Relaxed structures: ScOBr

In ScOBr, every Sc atom was replaced by Al, Ga or Lu. Each began in the structure of ScOBr, and the atoms and the lattice relaxed within its symmetry.

ScOBr (Pmmn), relaxed in r2SCAN+D3(BJ) (our DFT code):
{"group": "Pmmn", "origin": 2, "cell": {"a": 3.546, "b": 3.937, "c": 8.671}, "sites": [["Br", "2b", 0.25, 0.75, 0.3339], ["O", "2b", 0.25, 0.75, 0.9682], ["Sc", "2a", 0.25, 0.25, 0.8936]]}

ScOBr (Pmmn), relaxed in rVV10 (our DFT code):
{"group": "Pmmn", "origin": 2, "cell": {"a": 3.583, "b": 3.972, "c": 8.643}, "sites": [["Br", "2b", 0.25, 0.75, 0.3388], ["O", "2b", 0.25, 0.75, 0.9673], ["Sc", "2a", 0.25, 0.25, 0.892]]}

ScOBr (Pmmn), relaxed in LDA (Quantum ESPRESSO):
{"group": "Pmmn", "origin": 2, "cell": {"a": 3.489, "b": 3.893, "c": 8.41}, "sites": [["Br", "2b", 0.25, 0.75, 0.3407], ["O", "2b", 0.25, 0.75, 0.968], ["Sc", "2a", 0.25, 0.25, 0.8918]]}

ScOBr (Pmmn), relaxed in r2SCAN+rVV10+SOC (our DFT code):
{"group": "Pmmn", "origin": 2, "cell": {"a": 3.547, "b": 3.936, "c": 8.656}, "sites": [["Br", "2b", 0.25, 0.75, 0.3346], ["O", "2b", 0.25, 0.75, 0.9681], ["Sc", "2a", 0.25, 0.25, 0.8934]]}

AlOBr (Pmmn), relaxed in r2SCAN+D3(BJ) (our DFT code):
{"group": "Pmmn", "origin": 2, "cell": {"a": 3.277, "b": 3.605, "c": 8.33}, "sites": [["Al", "2a", 0.25, 0.25, 0.9024], ["Br", "2b", 0.25, 0.75, 0.3171], ["O", "2b", 0.25, 0.75, 0.9581]]}

AlOBr (Pmmn), relaxed in rVV10 (our DFT code):
{"group": "Pmmn", "origin": 2, "cell": {"a": 3.336, "b": 3.631, "c": 8.356}, "sites": [["Al", "2a", 0.25, 0.25, 0.8998], ["Br", "2b", 0.25, 0.75, 0.3219], ["O", "2b", 0.25, 0.75, 0.9581]]}

AlOBr (Pmmn), relaxed in r2SCAN+rVV10+SOC (our DFT code):
{"group": "Pmmn", "origin": 2, "cell": {"a": 3.28, "b": 3.606, "c": 8.314}, "sites": [["Al", "2a", 0.25, 0.25, 0.9021], ["Br", "2b", 0.25, 0.75, 0.3181], ["O", "2b", 0.25, 0.75, 0.9581]]}

GaOBr (Pmmn), relaxed in r2SCAN+D3(BJ) (our DFT code):
{"group": "Pmmn", "origin": 2, "cell": {"a": 3.382, "b": 3.705, "c": 8.427}, "sites": [["Br", "2b", 0.25, 0.75, 0.323], ["Ga", "2a", 0.25, 0.25, 0.8935], ["O", "2b", 0.25, 0.75, 0.9582]]}

GaOBr (Pmmn), relaxed in rVV10 (our DFT code):
{"group": "Pmmn", "origin": 2, "cell": {"a": 3.464, "b": 3.746, "c": 8.449}, "sites": [["Br", "2b", 0.25, 0.75, 0.3306], ["Ga", "2a", 0.25, 0.25, 0.8891], ["O", "2b", 0.25, 0.75, 0.9584]]}

GaOBr (Pmmn), relaxed in LDA (Quantum ESPRESSO):
{"group": "Pmmn", "origin": 2, "cell": {"a": 3.349, "b": 3.691, "c": 8.195}, "sites": [["Br", "2b", 0.25, 0.75, 0.331], ["Ga", "2a", 0.25, 0.25, 0.8905], ["O", "2b", 0.25, 0.75, 0.9579]]}

GaOBr (Pmmn), relaxed in r2SCAN+rVV10+SOC (our DFT code):
{"group": "Pmmn", "origin": 2, "cell": {"a": 3.382, "b": 3.703, "c": 8.395}, "sites": [["Br", "2b", 0.25, 0.75, 0.3244], ["Ga", "2a", 0.25, 0.25, 0.8931], ["O", "2b", 0.25, 0.75, 0.958]]}

LuOBr (Pmmn), relaxed in r2SCAN+D3(BJ) (our DFT code):
{"group": "Pmmn", "origin": 2, "cell": {"a": 3.723, "b": 4.084, "c": 8.888}, "sites": [["Br", "2b", 0.25, 0.75, 0.3421], ["Lu", "2a", 0.25, 0.25, 0.8866], ["O", "2b", 0.25, 0.75, 0.9722]]}

LuOBr (Pmmn), relaxed in rVV10 (our DFT code):
{"group": "Pmmn", "origin": 2, "cell": {"a": 3.771, "b": 4.128, "c": 8.838}, "sites": [["Br", "2b", 0.25, 0.75, 0.3487], ["Lu", "2a", 0.25, 0.25, 0.884], ["O", "2b", 0.25, 0.75, 0.9715]]}

LuOBr (Pmmn), relaxed in r2SCAN+rVV10+SOC (our DFT code):
{"group": "Pmmn", "origin": 2, "cell": {"a": 3.718, "b": 4.077, "c": 8.853}, "sites": [["Br", "2b", 0.25, 0.75, 0.3432], ["Lu", "2a", 0.25, 0.25, 0.8863], ["O", "2b", 0.25, 0.75, 0.9722]]}

LuOBr (Pmmn), held on the lattice of ScOBr, relaxed in r2SCAN+D3(BJ) (our DFT code):
{"group": "Pmmn", "origin": 2, "cell": {"a": 3.546, "b": 3.937, "c": 8.671}, "sites": [["Br", "2b", 0.25, 0.75, 0.3584], ["Lu", "2a", 0.25, 0.25, 0.8774], ["O", "2b", 0.25, 0.75, 0.971]]}

LuOBr (Pmmn), held on the lattice of ScOBr, relaxed in rVV10 (our DFT code):
{"group": "Pmmn", "origin": 2, "cell": {"a": 3.583, "b": 3.972, "c": 8.643}, "sites": [["Br", "2b", 0.25, 0.75, 0.3638], ["Lu", "2a", 0.25, 0.25, 0.875], ["O", "2b", 0.25, 0.75, 0.9701]]}

LuOBr (Pmmn), held on the lattice of ScOBr, relaxed in r2SCAN+rVV10+SOC (our DFT code):
{"group": "Pmmn", "origin": 2, "cell": {"a": 3.547, "b": 3.936, "c": 8.656}, "sites": [["Br", "2b", 0.25, 0.75, 0.3585], ["Lu", "2a", 0.25, 0.25, 0.8775], ["O", "2b", 0.25, 0.75, 0.971]]}
